Relaxed structures: HfO2

One point defect at a time was put into HfO2: Hf vacancy; O vacancy. The perfect cell has 30 atoms. Its lattice was held, and the atoms relaxed.

A neutral Hf vacancy in HfO2 (I41/amd), 30-atom cell, spin-polarized, relaxed in PBEsol (VASP):
{"group": "I-4", "cell": {"a": 8.883, "c": 10.463}, "sites": [["Hf", "2c", 0, 0.5, 0.25], ["Hf", "8g", 0.0934, 0.2989, 0.4947], ["Hf", "8g", 0.0935, 0.8063, 0.7473], ["O", "4e", 0, 0, 0.2262], ["O", "4f", 0, 0.5, 0.0516], ["O", "8g", 0.1, 0.7829, 0.9396], ["O", "8g", 0.1018, 0.7992, 0.5449], ["O", "8g", 0.102, 0.3059, 0.6965], ["O", "8g", 0.1041, 0.3009, 0.2955]]}

A neutral O vacancy in HfO2 (I41/amd), 30-atom cell, relaxed in PBEsol (VASP):
29
Lattice="5.959 1.9863 -5.2314 1.9863 -5.959 -5.2314 -1.9863 5.959 -5.2314" pbc="T T T"
O 5.962 1.969 -13.579
Hf 5.955 -0.02 -13.067
O 1.986 0 -10.961
O 5.956 -0.041 -10.955
Hf 3.973 3.973 -10.466
Hf 0.003 -0.011 -10.449
Hf 3.969 0.011 -10.449
O 3.936 -1.979 -9.965
O 3.975 2.017 -9.939
O 3.97 5.928 -9.939
O 4 -3.972 -8.349
O 3.97 0.017 -8.347
Hf 3.973 -1.984 -7.854
Hf 0 1.984 -7.854
Hf 3.977 2.007 -7.836
O 1.976 -2.018 -7.353
O 5.959 -1.986 -7.378
O 1.997 2.018 -7.353
O 1.989 5.931 -7.345
O 3.975 -1.977 -5.744
O -0.002 1.977 -5.744
O 3.976 2.027 -5.724
Hf 1.991 -1.994 -5.233
Hf 1.982 1.994 -5.233
O 2.023 -3.98 -4.734
O 1.986 0 -4.74
O 1.959 -1.987 -3.118
Hf 1.986 0 -2.621
O -0.003 0.028 -2.114
